Relaxed structures: WMoO6

In WMoO6, one O atom in 24 (next to 1 Mo) was replaced by H, N or F. All runs used one cell of 32 atoms, in which the atoms and the lattice relaxed.

H substituting for O (next to 1 Mo) in WMoO6 (P4mm), 1 in 24, spin-polarized, relaxed in PBEsol (VASP):
{"group": "I4mm", "cell": {"a": 10.615, "c": 7.838}, "sites": [["H", "2a", 0, 0, 0.2475], ["Mo", "2a", 0, 0, 0.0257], ["Mo", "2a", 0, 0, 0.5269], ["Mo", "4b", 0, 0.5, 0.0376], ["O", "2a", 0, 0, 0.7475], ["O", "4b", 0, 0.5, 0.2568], ["O", "8c", 0.1232, 0.1232, 0.0167], ["O", "8c", 0.1232, 0.1232, 0.4815], ["O", "8c", 0.2412, 0.2412, 0.7441], ["O", "16e", 0.125, 0.3749, 0.5018], ["W", "8c", 0.249, 0.249, 0.47]]}

N substituting for O (next to 1 Mo) in WMoO6 (P4mm), 1 in 24, relaxed in PBEsol (VASP):
{"group": "I4mm", "cell": {"a": 10.639, "c": 7.91}, "sites": [["Mo", "2a", 0, 0, 0.0404], ["Mo", "2a", 0, 0, 0.5332], ["Mo", "4b", 0, 0.5, 0.0349], ["N", "2a", 0, 0, 0.2567], ["O", "2a", 0, 0, 0.7519], ["O", "4b", 0, 0.5, 0.252], ["O", "8c", 0.1248, 0.1248, 0.4991], ["O", "8c", 0.1263, 0.1263, 0.0028], ["O", "8c", 0.2488, 0.2488, 0.7433], ["O", "16e", 0.1241, 0.3753, 0.4988], ["W", "8c", 0.2495, 0.2495, 0.9682]]}

F substituting for O (next to 1 Mo) in WMoO6 (P4mm), 1 in 24, spin-polarized, relaxed in PBEsol (VASP):
{"group": "I4mm", "cell": {"a": 10.645, "c": 7.835}, "sites": [["F", "2a", 0, 0, 0.2523], ["Mo", "2a", 0, 0, 0], ["Mo", "2a", 0, 0, 0.526], ["Mo", "4b", 0, 0.5, 0.0373], ["O", "2a", 0, 0, 0.7543], ["O", "4b", 0, 0.5, 0.2568], ["O", "8c", 0.1235, 0.1235, 0.4966], ["O", "8c", 0.1238, 0.1238, 0.0004], ["O", "8c", 0.249, 0.249, 0.745], ["O", "16e", 0.1248, 0.375, 0.5025], ["W", "8c", 0.2492, 0.2492, 0.4729]]}
